Crystal record: NdV4FeTl7 (Imm2)

The starting structure is that of YFe5Al7 (Imm2), with Y replaced by Nd, the Fe on one of its sites replaced by V, and Al replaced by Tl.

Method
VASP relaxed the atoms and the lattice in PBE, with PBE PAW potentials (V_pv, Fe_pv, Nd_3, Tl_d), a 520 eV cutoff, Gaussian smearing of 0.1 eV and 5×5×5 k-points along the computed cell's own vectors. The spins are collinear and spin–orbit coupling is left out, so no moment has an orbital part. An atom's moment is the part within a sphere round it, so the atoms' moments needn't add up to the cell's. In a test, such moments on V to Ni lay typically 0.2 to 0.4 μB from measured ordered moments. In a test, a search of spin orders like the one below ended with antiparallel spins for three in four known antiferromagnets, and with parallel ones for seven in eight ferromagnets.

Computing times, on virtual CPUs of a shared Intel Xeon server
Method | k-points | Work | Runs | Total CPU time
PBE (VASP) | 5×5×5 | 1 cell of 13 atoms, relaxed | 13 | 28 h
A total includes any relaxation, mostly from another method's geometry, and further runs for band edges, spin states, other properties or references, whose cells and meshes can differ.

The 4f electrons of Nd are frozen in the core, as in Nd³⁺, so no computed moment includes theirs. By Hund's rules the free ion has 3.27 μB, from spin and orbit together, and a crystal's field can lower that. The PBE formation energy is against the pure elements, each relaxed by the same method, and has no fitted corrections. In a test on known compounds, such values lay typically 0.05 eV per atom from measured enthalpies, and over 0.18 in one case of ten.

Results
Net spin moment of the 13-atom cell, without the 4f electrons of Nd: PBE gives 1.90 μB
Formation energy: PBE gives 0.334 eV/atom
Volume: PBE gives 21.57 Å³ per atom

In PBE the state given has parallel spins, and no gap or one of under 0.1 eV. Its spins started with sizes of 2.5 μB on V and 3 μB on Fe. The crystal was first relaxed from a start with parallel spins, and two other patterns of signs were then tried at that geometry. The first state is the one given. The nearest other had antiparallel spins that cancel, and lay 15 meV per atom of Fe above it. An order that wasn't tried may lie lower. The relaxation kept the symmetry of the atoms and their starting spins. Any distortions of under 0.02 Å were then averaged out.

As the formation energy is positive, the crystal is unstable against its elements in this method.

Structure
The crystal is orthorhombic, Imm2 (No. 44), with a = 5.680 Å, b = 9.774 Å, c = 10.101 Å. These and the sites are of the conventional cell, and the computed one has 13 atoms.

Element | Site | Position | Spin moment in PBE, without the 4f electrons of Nd (μB)
V | 8e | 0.2955, 0.2409, 0.2524 | −0.12
Fe | 2b | 1/2, 0, 0.2500 | 2.50
Nd | 2a | 0, 0, 0.9895 | −0.02
Tl | 2a | 0, 0, 0.6668 | 0.01
Tl | 2a | 0, 0, 0.3052 | −0.01
Tl | 4d | 0, 0.3332, 0.0036 | −0.01
Tl | 2b | 0, 1/2, 0.2716 | 0.00
Tl | 4d | 0, 0.2986, 0.5001 | 0.00